Relaxed structures: SnGeS2Se2

In SnGeS2Se2, one Se atom in 8 (next to 3 Ge) was replaced by P, Sb or I. All runs used one cell of 24 atoms, in which the atoms and the lattice relaxed.

SnGeS2Se2 (P3m1), relaxed in r2SCAN+rVV10 (our DFT code):
{"group": "P3m1", "cell": {"a": 3.629, "c": 12.114}, "sites": [["Ge", "1a", 0, 0, 0.9899], ["S", "1b", "1/3", "2/3", 0.8794], ["S", "1c", "2/3", "1/3", 0.6329], ["Se", "1b", "1/3", "2/3", 0.3756], ["Se", "1c", "2/3", "1/3", 0.1115], ["Sn", "1a", 0, 0, 0.5107]]}

SnGeS2Se2 (P3m1), relaxed in HSE06+D3(BJ) (our DFT code):
{"group": "P3m1", "cell": {"a": 3.585, "c": 11.661}, "sites": [["Ge", "1a", 0, 0, 0.9901], ["S", "1b", "1/3", "2/3", 0.8771], ["S", "1c", "2/3", "1/3", 0.6365], ["Se", "1b", "1/3", "2/3", 0.3706], ["Se", "1c", "2/3", "1/3", 0.1153], ["Sn", "1a", 0, 0, 0.5104]]}

P substituting for Se (next to 3 Ge) in SnGeS2Se2 (P3m1), 1 in 8, spin-polarized, relaxed in r2SCAN+D3(BJ) (our DFT code):
{"group": "P3m1", "cell": {"a": 7.281, "c": 11.906}, "sites": [["Ge", "1c", "2/3", "1/3", 0.0122], ["Ge", "3d", 0.1688, 0.3375, 0.005], ["P", "1a", 0, 0, 0.9094], ["S", "1a", 0, 0, 0.3656], ["S", "1b", "1/3", "2/3", 0.1178], ["S", "3d", 0.3397, 0.1698, 0.1206], ["S", "3d", 0.5006, 0.0013, 0.3664], ["Se", "1b", "1/3", "2/3", 0.6261], ["Se", "3d", 0.3314, 0.1657, 0.6271], ["Se", "3d", 0.5014, 0.0027, 0.8839], ["Sn", "1c", "2/3", "1/3", 0.491], ["Sn", "3d", 0.1666, 0.3332, 0.4895]]}

P substituting for Se (next to 3 Ge) in SnGeS2Se2 (P3m1), 1 in 8, spin-polarized, relaxed in rVV10 (our DFT code):
{"group": "P3m1", "cell": {"a": 7.492, "c": 11.433}, "sites": [["Ge", "1c", "2/3", "1/3", 0.0186], ["Ge", "3d", 0.1662, 0.3325, 0.0032], ["P", "1a", 0, 0, 0.8965], ["S", "1a", 0, 0, 0.3571], ["S", "1b", "1/3", "2/3", 0.1229], ["S", "3d", 0.3401, 0.17, 0.1297], ["S", "3d", 0.5012, 0.0023, 0.3588], ["Se", "1b", "1/3", "2/3", 0.6342], ["Se", "3d", 0.3286, 0.1643, 0.6357], ["Se", "3d", 0.5028, 0.0056, 0.8771], ["Sn", "1c", "2/3", "1/3", 0.4924], ["Sn", "3d", 0.1666, 0.3333, 0.4883]]}

P substituting for Se (next to 3 Ge) in SnGeS2Se2 (P3m1), 1 in 8, spin-polarized, relaxed in r2SCAN+rVV10 (our DFT code):
{"group": "P3m1", "cell": {"a": 7.288, "c": 11.928}, "sites": [["Ge", "1c", "2/3", "1/3", 0.0121], ["Ge", "3d", 0.1688, 0.3376, 0.0049], ["P", "1a", 0, 0, 0.9091], ["S", "1a", 0, 0, 0.3658], ["S", "1b", "1/3", "2/3", 0.1178], ["S", "3d", 0.3398, 0.1699, 0.1206], ["S", "3d", 0.5007, 0.0013, 0.3666], ["Se", "1b", "1/3", "2/3", 0.6261], ["Se", "3d", 0.3314, 0.1657, 0.6272], ["Se", "3d", 0.5014, 0.0027, 0.8838], ["Sn", "1c", "2/3", "1/3", 0.4912], ["Sn", "3d", 0.1666, 0.3332, 0.4896]]}

P substituting for Se (next to 3 Ge) in SnGeS2Se2 (P3m1), 1 in 8, spin-polarized, relaxed in HSE06+D3(BJ) (our DFT code):
{"group": "P3m1", "cell": {"a": 7.203, "c": 11.416}, "sites": [["Ge", "1c", "2/3", "1/3", 0.0116], ["Ge", "3d", 0.1683, 0.3366, 0.0036], ["P", "1a", 0, 0, 0.9017], ["S", "1a", 0, 0, 0.3617], ["S", "1b", "1/3", "2/3", 0.12], ["S", "3d", 0.3376, 0.1688, 0.1227], ["S", "3d", 0.5015, 0.003, 0.3634], ["Se", "1b", "1/3", "2/3", 0.632], ["Se", "3d", 0.329, 0.1645, 0.6342], ["Se", "3d", 0.5017, 0.0035, 0.8789], ["Sn", "1c", "2/3", "1/3", 0.4944], ["Sn", "3d", 0.1666, 0.3331, 0.4901]]}

Sb substituting for Se (next to 3 Ge) in SnGeS2Se2 (P3m1), 1 in 8, relaxed in r2SCAN+D3(BJ) (our DFT code):
{"group": "P3m1", "cell": {"a": 7.241, "c": 12.339}, "sites": [["Ge", "1c", "2/3", "1/3", 0.0097], ["Ge", "3d", 0.1658, 0.3317, 0.0185], ["S", "1a", 0, 0, 0.3679], ["S", "1b", "1/3", "2/3", 0.1208], ["S", "3d", 0.002, 0.501, 0.3673], ["S", "3d", 0.3441, 0.172, 0.1253], ["Sb", "1a", 0, 0, 0.8688], ["Se", "1b", "1/3", "2/3", 0.6213], ["Se", "3d", 0.3354, 0.1677, 0.6199], ["Se", "3d", 0.5021, 0.0042, 0.8898], ["Sn", "1c", "2/3", "1/3", 0.485], ["Sn", "3d", 0.1668, 0.3336, 0.4881]]}

Sb substituting for Se (next to 3 Ge) in SnGeS2Se2 (P3m1), 1 in 8, relaxed in rVV10 (our DFT code):
{"group": "P3m1", "cell": {"a": 7.422, "c": 12.072}, "sites": [["Ge", "1c", "2/3", "1/3", 0.0059], ["Ge", "3d", 0.1668, 0.3335, 0.0216], ["S", "1a", 0, 0, 0.364], ["S", "1b", "1/3", "2/3", 0.1288], ["S", "3d", 0.0041, 0.5021, 0.3623], ["S", "3d", 0.3425, 0.1712, 0.1303], ["Sb", "1a", 0, 0, 0.8519], ["Se", "1b", "1/3", "2/3", 0.6283], ["Se", "3d", 0.3366, 0.1683, 0.6275], ["Se", "3d", 0.5014, 0.0029, 0.8822], ["Sn", "1c", "2/3", "1/3", 0.4819], ["Sn", "3d", 0.1667, 0.3333, 0.4892]]}

Sb substituting for Se (next to 3 Ge) in SnGeS2Se2 (P3m1), 1 in 8, relaxed in r2SCAN+rVV10 (our DFT code):
{"group": "P3m1", "cell": {"a": 7.245, "c": 12.364}, "sites": [["Ge", "1c", "2/3", "1/3", 0.0094], ["Ge", "3d", 0.1658, 0.3317, 0.0184], ["S", "1a", 0, 0, 0.3681], ["S", "1b", "1/3", "2/3", 0.1208], ["S", "3d", 0.002, 0.501, 0.3675], ["S", "3d", 0.3442, 0.1721, 0.1251], ["Sb", "1a", 0, 0, 0.8688], ["Se", "1b", "1/3", "2/3", 0.6213], ["Se", "3d", 0.3355, 0.1677, 0.6199], ["Se", "3d", 0.502, 0.0041, 0.8896], ["Sn", "1c", "2/3", "1/3", 0.4852], ["Sn", "3d", 0.1668, 0.3336, 0.4882]]}

Sb substituting for Se (next to 3 Ge) in SnGeS2Se2 (P3m1), 1 in 8, relaxed in HSE06+D3(BJ) (VASP):
{"group": "P3m1", "cell": {"a": 7.147, "c": 11.84}, "sites": [["Ge", "1c", "2/3", "1/3", 0.0083], ["Ge", "3d", 0.1658, 0.3315, 0.0183], ["S", "1a", 0, 0, 0.3649], ["S", "1b", "1/3", "2/3", 0.1234], ["S", "3d", 0.0034, 0.5017, 0.3637], ["S", "3d", 0.3443, 0.1721, 0.1277], ["Sb", "1a", 0, 0, 0.861], ["Se", "1b", "1/3", "2/3", 0.6281], ["Se", "3d", 0.3369, 0.1685, 0.6262], ["Se", "3d", 0.5022, 0.0044, 0.8846], ["Sn", "1c", "2/3", "1/3", 0.4841], ["Sn", "3d", 0.1668, 0.3336, 0.4896]]}

I substituting for Se (next to 3 Ge) in SnGeS2Se2 (P3m1), 1 in 8, relaxed in r2SCAN+D3(BJ) (our DFT code):
{"group": "P3m1", "cell": {"a": 7.296, "c": 12.416}, "sites": [["Ge", "1c", "2/3", "1/3", 0.0125], ["Ge", "3d", 0.1742, 0.3483, 0.0216], ["I", "1a", 0, 0, 0.865], ["S", "1a", 0, 0, 0.3673], ["S", "1b", "1/3", "2/3", 0.1308], ["S", "3d", 0.001, 0.5005, 0.3662], ["S", "3d", 0.3281, 0.164, 0.1209], ["Se", "1b", "1/3", "2/3", 0.6171], ["Se", "3d", 0.0037, 0.5019, 0.8977], ["Se", "3d", 0.3359, 0.1679, 0.6159], ["Sn", "1c", "2/3", "1/3", 0.4833], ["Sn", "3d", 0.1667, 0.3334, 0.4857]]}

I substituting for Se (next to 3 Ge) in SnGeS2Se2 (P3m1), 1 in 8, relaxed in rVV10 (our DFT code):
{"group": "P3m1", "cell": {"a": 7.48, "c": 12.208}, "sites": [["Ge", "1c", "2/3", "1/3", 0.0125], ["Ge", "3d", 0.1744, 0.3487, 0.0248], ["I", "1a", 0, 0, 0.8586], ["S", "1a", 0, 0, 0.362], ["S", "1b", "1/3", "2/3", 0.138], ["S", "3d", 0.0017, 0.5009, 0.3597], ["S", "3d", 0.3261, 0.163, 0.1277], ["Se", "1b", "1/3", "2/3", 0.6211], ["Se", "3d", 0.0054, 0.5027, 0.8937], ["Se", "3d", 0.3385, 0.1693, 0.6191], ["Sn", "1c", "2/3", "1/3", 0.4796], ["Sn", "3d", 0.1666, 0.3333, 0.4844]]}

I substituting for Se (next to 3 Ge) in SnGeS2Se2 (P3m1), 1 in 8, relaxed in r2SCAN+rVV10 (our DFT code):
{"group": "P3m1", "cell": {"a": 7.299, "c": 12.432}, "sites": [["Ge", "1c", "2/3", "1/3", 0.0122], ["Ge", "3d", 0.1742, 0.3483, 0.0214], ["I", "1a", 0, 0, 0.8649], ["S", "1a", 0, 0, 0.3675], ["S", "1b", "1/3", "2/3", 0.1307], ["S", "3d", 0.001, 0.5005, 0.3664], ["S", "3d", 0.3281, 0.164, 0.1208], ["Se", "1b", "1/3", "2/3", 0.6173], ["Se", "3d", 0.0038, 0.5019, 0.8975], ["Se", "3d", 0.3359, 0.168, 0.6161], ["Sn", "1c", "2/3", "1/3", 0.4835], ["Sn", "3d", 0.1667, 0.3334, 0.4859]]}
